Computed properties of Al2Ge2O7 (Fd-3m)

This crystal was built from Sc2Ge2O7 (Fd-3m) by replacing Sc by Al.

Method
PBEsol: plane-wave DFT (Quantum ESPRESSO), gave the structure
PBE0: hybrid DFT (VASP), at the PBEsol geometry
SevenNet-0: machine-learned potential, relaxed for itself
r2SCAN+rVV10: meta-GGA DFT (VASP), at the PBEsol geometry

Computing times, on virtual CPUs of a shared server
Method | k-points | One run
PBEsol (Quantum ESPRESSO) | 4×4×4 | 1.8 min on 8 CPUs
r2SCAN+rVV10 (VASP) | 4×4×4 | not given
PBE0 (VASP) | 2×2×2 | not given
SevenNet-0 | n/a | 1.2 s on 1 CPU
One run is the wall time to compute the 22-atom cell from scratch, at fixed geometry with those k-points, plus any analysis of its bands, orbitals and charges, which differs between methods.

A machine-learned potential finds that this structure, once disturbed, distorts and gains at least 105 meV per atom.

Structure
{"space_group": "Fd-3m (No. 227, origin choice 1)", "abc_angstrom": [9.354, 9.354, 9.354], "angles": [90, 90, 90], "sites": [["O", "8a", 0, 0, 0], ["O", "48f", 0, 0, 0.2851], ["Al", "16c", 0.125, 0.125, 0.125], ["Ge", "16d", 0.125, 0.125, 0.625]]}

Al has 8 O at 2.03 to 2.23 Å; Ge has 6 O at 1.86 Å.

Properties
Property | Method and value
Band gap (eV) | PBEsol gives 2.69, PBE0 gives 5.14, r2SCAN+rVV10 gives 3.45
Formation energy (eV/atom) | PBEsol gives −2.057, SevenNet-0 gives −1.960
Volume per atom (Å³) | PBEsol gives 9.30, SevenNet-0 gives 9.64
Bulk modulus (GPa) | SevenNet-0 gives 210
Harmonic-mean electron mass (m_e) | PBEsol gives 0.273, r2SCAN+rVV10 gives 0.290

In PBEsol the gap is direct; the valence edge is mainly O p; the conduction edge is mainly Al s and O s.

Stability
At 0 K, SevenNet-0 finds it unstable, with imaginary vibration at the zone centre (down to 240i cm⁻¹).